Relaxed structures: AgPdAl2

Films of AgPdAl2 with (110) faces were cut to different thicknesses. Each has the bulk's composition, and bare surfaces. The in-plane lattice was held at the bulk's, and all atoms relaxed.

The (110) surface of AgPdAl2 (Fm-3m), 4.4 Å film, relaxed in PBE (VASP):
8
Lattice="4.4329 0 0 0 6.2691 0 0 0 15.2163" pbc="T T F"
Ag 2.216 3.135 6.207
Pd 2.216 0 6.58
Al 0 1.463 6.617
Al 0 4.806 6.617
Al 2.216 1.672 8.6
Pd 0 3.135 8.636
Al 2.216 4.597 8.6
Ag 0 0 9.009

The (110) surface of AgPdAl2 (Fm-3m), 6.6 Å film, relaxed in PBE (VASP):
12
Lattice="4.4329 0 0 0 6.2691 0 0 0 17.4326" pbc="T T F"
Ag 2.216 3.135 6.268
Al 0 1.53 6.466
Al 0 4.739 6.466
Pd 2.216 0 6.665
Ag 0 0 8.716
Al 2.216 1.655 8.716
Pd 0 3.135 8.716
Al 2.216 4.614 8.716
Pd 2.216 0 10.768
Al 0 1.53 10.967
Al 0 4.739 10.967
Ag 2.216 3.135 11.165

The (110) surface of AgPdAl2 (Fm-3m), 8.9 Å film, relaxed in PBE (VASP):
16
Lattice="4.4329 0 0 0 6.2691 0 0 0 19.6489" pbc="T T F"
Ag 2.216 3.135 6.068
Al 0 1.612 6.492
Al 0 4.657 6.492
Pd 2.216 0 6.683
Al 2.216 1.71 8.554
Al 2.216 4.559 8.554
Ag 0 0 8.712
Pd 0 3.135 8.997
Pd 2.216 0 10.652
Ag 2.216 3.135 10.937
Al 0 1.425 11.094
Al 0 4.844 11.094
Pd 0 3.135 12.966
Al 2.216 1.522 13.156
Al 2.216 4.747 13.156
Ag 0 0 13.581

The (110) surface of AgPdAl2 (Fm-3m), 11.1 Å film, relaxed in PBE (VASP):
20
Lattice="4.4329 0 0 0 6.2691 0 0 0 21.8652" pbc="T T F"
Ag 2.216 3.135 6.18
Al 0 1.563 6.45
Al 0 4.706 6.45
Pd 2.216 0 6.644
Al 2.216 1.648 8.6
Al 2.216 4.621 8.6
Ag 0 0 8.713
Pd 0 3.135 8.896
Pd 2.216 0 10.933
Al 0 1.508 10.933
Ag 2.216 3.135 10.933
Al 0 4.761 10.933
Pd 0 3.135 12.969
Ag 0 0 13.152
Al 2.216 1.648 13.265
Al 2.216 4.621 13.265
Pd 2.216 0 15.221
Al 0 1.563 15.415
Al 0 4.706 15.415
Ag 2.216 3.135 15.686
